Relaxed structures: Cd4SSeTe2

In Cd4SSeTe2, every Cd atom was replaced by Mg, Zn, Hg or Pb. Each began in the structure of Cd4SSeTe2, and the atoms and the lattice relaxed within its symmetry.

Mg4SSeTe2 (R3m), relaxed in r2SCAN (our DFT code):
{"group": "R3m", "cell": {"a": 4.33, "c": 42.697}, "sites": [["Mg", "3a", 0, 0, 0.0072], ["Mg", "3a", 0, 0, 0.2494], ["Mg", "3a", 0, 0, 0.4917], ["Mg", "3a", 0, 0, 0.7526], ["S", "3a", 0, 0, 0.8099], ["Se", "3a", 0, 0, 0.0675], ["Te", "3a", 0, 0, 0.3147], ["Te", "3a", 0, 0, 0.557]]}

Mg4SSeTe2 (R3m), relaxed in HSE06 (our DFT code):
{"group": "R3m", "cell": {"a": 4.328, "c": 42.717}, "sites": [["Mg", "3a", 0, 0, 0.2473], ["Mg", "3a", 0, 0, 0.5083], ["Mg", "3a", 0, 0, 0.7506], ["Mg", "3a", 0, 0, 0.9928], ["S", "3a", 0, 0, 0.1901], ["Se", "3a", 0, 0, 0.9325], ["Te", "3a", 0, 0, 0.443], ["Te", "3a", 0, 0, 0.6854]]}

Mg4SSeTe2 (R3m), relaxed in LDA (SIESTA):
{"group": "R3m", "cell": {"a": 4.309, "c": 42.393}, "sites": [["Mg", "3a", 0, 0, 0.2473], ["Mg", "3a", 0, 0, 0.5085], ["Mg", "3a", 0, 0, 0.7508], ["Mg", "3a", 0, 0, 0.9929], ["S", "3a", 0, 0, 0.1897], ["Se", "3a", 0, 0, 0.9323], ["Te", "3a", 0, 0, 0.4432], ["Te", "3a", 0, 0, 0.6854]]}

Zn4SSeTe2 (R3m), relaxed in LDA (SIESTA):
{"group": "R3m", "cell": {"a": 4.088, "c": 40.129}, "sites": [["S", "3a", 0, 0, 0.1897], ["Se", "3a", 0, 0, 0.9331], ["Te", "3a", 0, 0, 0.4423], ["Te", "3a", 0, 0, 0.6855], ["Zn", "3a", 0, 0, 0.2476], ["Zn", "3a", 0, 0, 0.5078], ["Zn", "3a", 0, 0, 0.7504], ["Zn", "3a", 0, 0, 0.9936]]}

Hg4SSeTe2 (R3m), relaxed in r2SCAN (our DFT code):
{"group": "R3m", "cell": {"a": 4.469, "c": 43.774}, "sites": [["Hg", "3a", 0, 0, 0.248], ["Hg", "3a", 0, 0, 0.5068], ["Hg", "3a", 0, 0, 0.7501], ["Hg", "3a", 0, 0, 0.9944], ["S", "3a", 0, 0, 0.1892], ["Se", "3a", 0, 0, 0.9337], ["Te", "3a", 0, 0, 0.4418], ["Te", "3a", 0, 0, 0.686]]}

Hg4SSeTe2 (R3m), relaxed in HSE06 (our DFT code):
{"group": "R3m", "cell": {"a": 4.464, "c": 43.729}, "sites": [["Hg", "3a", 0, 0, 0.248], ["Hg", "3a", 0, 0, 0.5064], ["Hg", "3a", 0, 0, 0.7502], ["Hg", "3a", 0, 0, 0.9946], ["S", "3a", 0, 0, 0.1893], ["Se", "3a", 0, 0, 0.9339], ["Te", "3a", 0, 0, 0.4416], ["Te", "3a", 0, 0, 0.686]]}

Hg4SSeTe2 (R3m), relaxed in LDA (SIESTA):
{"group": "R3m", "cell": {"a": 4.416, "c": 43.369}, "sites": [["Hg", "3a", 0, 0, 0.2473], ["Hg", "3a", 0, 0, 0.5078], ["Hg", "3a", 0, 0, 0.7504], ["Hg", "3a", 0, 0, 0.994], ["S", "3a", 0, 0, 0.1887], ["Se", "3a", 0, 0, 0.9332], ["Te", "3a", 0, 0, 0.4424], ["Te", "3a", 0, 0, 0.6861]]}

Pb4SSeTe2 (R3m), unstable to distortion according to a learned potential, relaxed in r2SCAN (our DFT code):
{"group": "R3m", "cell": {"a": 5.361, "c": 33.734}, "sites": [["Pb", "3a", 0, 0, 0.236], ["Pb", "3a", 0, 0, 0.4832], ["Pb", "3a", 0, 0, 0.7415], ["Pb", "3a", 0, 0, 0.9934], ["S", "3a", 0, 0, 0.8201], ["Se", "3a", 0, 0, 0.0772], ["Te", "3a", 0, 0, 0.3263], ["Te", "3a", 0, 0, 0.5724]]}

Pb4SSeTe2 (R3m), unstable to distortion according to a learned potential, relaxed in HSE06 (our DFT code):
{"group": "R3m", "cell": {"a": 5.355, "c": 34.21}, "sites": [["Pb", "3a", 0, 0, 0.0059], ["Pb", "3a", 0, 0, 0.2581], ["Pb", "3a", 0, 0, 0.5162], ["Pb", "3a", 0, 0, 0.7626], ["S", "3a", 0, 0, 0.1809], ["Se", "3a", 0, 0, 0.9237], ["Te", "3a", 0, 0, 0.4284], ["Te", "3a", 0, 0, 0.6741]]}

Pb4SSeTe2 (R3m), unstable to distortion according to a learned potential, relaxed in LDA (SIESTA):
{"group": "R3m", "cell": {"a": 5.266, "c": 31.803}, "sites": [["Pb", "3a", 0, 0, 0.0102], ["Pb", "3a", 0, 0, 0.2606], ["Pb", "3a", 0, 0, 0.5185], ["Pb", "3a", 0, 0, 0.7688], ["S", "3a", 0, 0, 0.1762], ["Se", "3a", 0, 0, 0.92], ["Te", "3a", 0, 0, 0.4238], ["Te", "3a", 0, 0, 0.6717]]}

Hg4SSeTe2 (R3m), held on the lattice of Cd4SSeTe2, relaxed in r2SCAN (our DFT code):
{"group": "R3m", "cell": {"a": 4.441, "c": 43.562}, "sites": [["Hg", "3a", 0, 0, 0.248], ["Hg", "3a", 0, 0, 0.507], ["Hg", "3a", 0, 0, 0.7501], ["Hg", "3a", 0, 0, 0.9943], ["S", "3a", 0, 0, 0.1891], ["Se", "3a", 0, 0, 0.9336], ["Te", "3a", 0, 0, 0.442], ["Te", "3a", 0, 0, 0.686]]}

Hg4SSeTe2 (R3m), held on the lattice of Cd4SSeTe2, relaxed in HSE06 (our DFT code):
{"group": "R3m", "cell": {"a": 4.446, "c": 43.645}, "sites": [["Hg", "3a", 0, 0, 0.248], ["Hg", "3a", 0, 0, 0.5065], ["Hg", "3a", 0, 0, 0.7501], ["Hg", "3a", 0, 0, 0.9945], ["S", "3a", 0, 0, 0.1893], ["Se", "3a", 0, 0, 0.9339], ["Te", "3a", 0, 0, 0.4417], ["Te", "3a", 0, 0, 0.686]]}

Hg4SSeTe2 (R3m), held on the lattice of Cd4SSeTe2, relaxed in LDA (SIESTA):
{"group": "R3m", "cell": {"a": 4.371, "c": 42.9}, "sites": [["Hg", "3a", 0, 0, 0.2472], ["Hg", "3a", 0, 0, 0.5082], ["Hg", "3a", 0, 0, 0.7504], ["Hg", "3a", 0, 0, 0.9938], ["S", "3a", 0, 0, 0.1885], ["Se", "3a", 0, 0, 0.933], ["Te", "3a", 0, 0, 0.4427], ["Te", "3a", 0, 0, 0.6861]]}
